Relaxed structures: Ba2FeTaO6

In Ba2FeTaO6, every Fe atom was replaced by Sc, Ti or Ru. Each began in the structure of Ba2FeTaO6, and the atoms and the lattice relaxed within its symmetry.

Ba2FeTaO6 (P4/mmm), spin-polarized, relaxed in LDA (GPAW):
{"group": "P4/mmm", "cell": {"a": 3.954, "c": 8.073}, "sites": [["Ba", "2h", 0.5, 0.5, 0.2277], ["Fe", "1a", 0, 0, 0], ["O", "2e", 0, 0.5, 0.5], ["O", "2f", 0, 0.5, 0], ["O", "2g", 0, 0, 0.2584], ["Ta", "1b", 0, 0, 0.5]]}

Ba2ScTaO6 (P4/mmm), held on the lattice of Ba2FeTaO6, relaxed in LDA (GPAW) (doubtful):
{"group": "P4/mmm", "cell": {"a": 3.953, "c": 8.08}, "sites": [["Ba", "2h", 0.5, 0.5, 0.2298], ["O", "2e", 0, 0.5, 0.5], ["O", "2f", 0, 0.5, 0], ["O", "2g", 0, 0, 0.2623], ["Sc", "1a", 0, 0, 0], ["Ta", "1b", 0, 0, 0.5]]}
